Relaxed structures: YScTa2O8

In YScTa2O8, one O atom in 16 (site 4 of 4) was replaced by N, P or S. All runs used one cell of 24 atoms, in which the atoms and the lattice relaxed.

YScTa2O8 (C2), relaxed in r2SCAN (VASP):
{"group": "C2", "cell": {"a": 6.874, "b": 10.784, "c": 5.006, "beta": 130.94}, "sites": [["O", "4c", 0.1556, 0.7856, 0.903], ["O", "4c", 0.1727, 0.209, 0.4215], ["O", "4c", 0.245, 0.97, 0.4687], ["O", "4c", 0.2465, 0.0337, 0.9785], ["Sc", "2b", 0, 0.6347, 0.5], ["Ta", "2a", 0, 0.8976, 0], ["Ta", "2b", 0, 0.1024, 0.5], ["Y", "2a", 0, 0.3686, 0]]}

N substituting for O (site 4 of 4) in YScTa2O8 (C2), 1 in 16, spin-polarized, relaxed in r2SCAN (VASP):
24
Lattice="-0.1665 -5.4293 -3.8095 -0.1974 5.3856 -3.7456 6.9254 -0.0198 -0.0342" pbc="T T T"
O -0.215 -0.348 -5.759
Ta 4.912 1.067 -5.689
Sc 1.463 1.399 -5.664
O 3.124 -0.36 -5.552
O 3.491 2.238 -5.403
O 4.692 -2.334 -4.209
N 1.186 3.005 -4.14
O 1.609 -5.075 -3.9
O 5.059 0.34 -3.867
O 4.963 -5.059 -3.76
Y -0.17 -1.444 -3.772
Ta 3.299 -1.15 -3.789
Y 3.281 3.962 -3.758
O 1.505 0.331 -3.696
Ta 6.71 4.271 -3.742
O 1.893 -2.341 -3.434
O 5.314 3.066 -3.398
O 6.554 -3.199 -2.294
O 3.085 2.232 -2.183
O 3.432 -0.346 -2.024
Ta 1.638 1.08 -1.893
Sc 5.078 1.444 -1.915
O 6.8 -0.374 -1.783
O 0.201 2.262 -1.636

N substituting for O (site 4 of 4) in YScTa2O8 (C2), 1 in 16, spin-polarized, relaxed in PBEsol (VASP):
24
Lattice="-0.164 -5.3954 -3.8001 -0.1928 5.3439 -3.7249 6.8821 -0.0185 -0.0385" pbc="T T T"
O -0.221 -0.343 -5.73
Ta 4.885 1.047 -5.677
Sc 1.458 1.399 -5.636
O 3.116 -0.355 -5.548
O 3.468 2.232 -5.379
O 4.671 -2.335 -4.197
N 1.184 2.949 -4.085
O 1.591 -5.052 -3.891
O 4.935 -5.027 -3.768
Y -0.167 -1.438 -3.76
Ta 3.285 -1.137 -3.781
O 5.019 0.321 -3.849
O 1.507 0.31 -3.699
Y 3.26 3.927 -3.746
Ta 6.687 4.232 -3.73
O 1.88 -2.337 -3.419
O 5.277 3.031 -3.382
O 6.524 -3.164 -2.283
O 3.075 2.231 -2.164
O 3.401 -0.331 -2.013
Ta 1.628 1.067 -1.896
Sc 5.044 1.436 -1.91
O 6.765 -0.365 -1.795
O 0.194 2.259 -1.624

P substituting for O (site 4 of 4) in YScTa2O8 (C2), 1 in 16, spin-polarized, relaxed in r2SCAN (VASP):
24
Lattice="-0.1366 -5.6049 -4.0055 -0.2474 5.3971 -3.7016 6.9385 -0.0724 -0.0189" pbc="T T T"
O -0.222 -0.38 -5.856
Sc 1.48 1.116 -5.926
O 3.163 -0.525 -5.708
Ta 4.819 0.93 -5.713
O 3.445 2.134 -5.382
O 0.059 -3.464 -5.316
O 4.703 -2.429 -4.346
O 1.61 -5.324 -4.152
P 0.897 2.65 -3.973
O 4.987 -5.219 -3.949
Y -0.137 -1.607 -3.886
O 5.008 0.274 -3.915
Ta 3.291 -1.277 -3.831
O 1.622 0.059 -3.839
Y 3.325 3.947 -3.713
Ta 6.62 4.643 -3.729
O 1.954 -2.564 -3.552
O 5.396 3.175 -3.319
O 6.492 -3.356 -2.426
O 3.178 2.13 -2.186
O 3.34 -0.5 -2.053
Ta 1.64 1.063 -2.107
O 6.777 -0.362 -1.937
Sc 5.205 1.526 -1.899

P substituting for O (site 4 of 4) in YScTa2O8 (C2), 1 in 16, spin-polarized, relaxed in PBEsol (VASP):
24
Lattice="-0.1659 -5.5842 -4.0275 -0.2257 5.3507 -3.6875 6.861 -0.0409 -0.0093" pbc="T T T"
O -0.244 -0.401 -5.854
Sc 1.426 1.108 -5.92
O 3.13 -0.535 -5.726
Ta 4.748 0.902 -5.708
O 0.067 -3.441 -5.305
O 3.396 2.129 -5.348
O 4.643 -2.438 -4.368
O 1.581 -5.295 -4.155
O 4.89 -5.18 -3.974
Y -0.148 -1.607 -3.891
O 1.606 0.061 -3.885
O 4.924 0.234 -3.905
P 0.853 2.611 -3.946
Ta 3.244 -1.262 -3.839
Y 3.284 3.914 -3.698
Ta 6.58 4.673 -3.715
O 1.913 -2.558 -3.538
O 5.374 3.165 -3.309
O 6.405 -3.321 -2.431
O 3.173 2.135 -2.189
Ta 1.646 1.041 -2.119
O 3.23 -0.494 -2.048
O 6.718 -0.31 -1.949
Sc 5.192 1.577 -1.87

S substituting for O (site 4 of 4) in YScTa2O8 (C2), 1 in 16, relaxed in r2SCAN (VASP):
24
Lattice="-0.035 -5.5669 -3.9331 -0.3026 5.4104 -3.6981 7.0297 -0.1698 -0.0617" pbc="T T T"
Sc 1.532 1.153 -5.907
O -0.072 -0.382 -5.833
O 3.217 -0.511 -5.652
Ta 4.907 0.952 -5.726
O 3.503 2.108 -5.405
O 0.026 -3.392 -5.315
O 4.8 -2.452 -4.281
O 1.747 -5.27 -4.152
O 5.194 0.275 -3.97
S 0.994 2.724 -3.99
O 5.205 -5.283 -3.891
Y -0.094 -1.561 -3.84
Ta 3.402 -1.288 -3.798
O 1.668 0.076 -3.697
Y 3.306 3.914 -3.726
Ta 6.594 4.416 -3.738
O 2.02 -2.536 -3.515
O 5.322 3.084 -3.321
O 6.69 -3.436 -2.452
O 3.732 -0.54 -2.066
O 3.134 2.07 -2.143
Ta 1.509 1.125 -2.033
O 6.868 -0.509 -1.915
Sc 5.098 1.348 -1.948

S substituting for O (site 4 of 4) in YScTa2O8 (C2), 1 in 16, relaxed in PBEsol (VASP):
24
Lattice="-0.0963 -5.537 -3.9504 -0.2601 5.3582 -3.6865 6.9299 -0.1051 -0.0418" pbc="T T T"
Sc 1.469 1.142 -5.893
O -0.162 -0.4 -5.813
O 3.19 -0.492 -5.669
Ta 4.844 0.93 -5.697
O 3.491 2.15 -5.39
O 0.044 -3.413 -5.31
O 4.725 -2.419 -4.298
O 1.638 -5.245 -4.106
S 0.998 2.673 -3.958
O 5.06 -5.19 -3.929
Y -0.105 -1.589 -3.856
O 5.049 0.27 -3.901
Ta 3.321 -1.243 -3.802
O 1.629 0.084 -3.807
Y 3.273 3.911 -3.711
Ta 6.552 4.466 -3.722
O 1.97 -2.521 -3.506
O 5.284 3.11 -3.285
O 6.587 -3.382 -2.432
Ta 1.583 1.055 -2.062
O 3.121 2.137 -2.126
O 3.41 -0.44 -2.042
O 6.816 -0.476 -1.93
Sc 5.093 1.475 -1.902
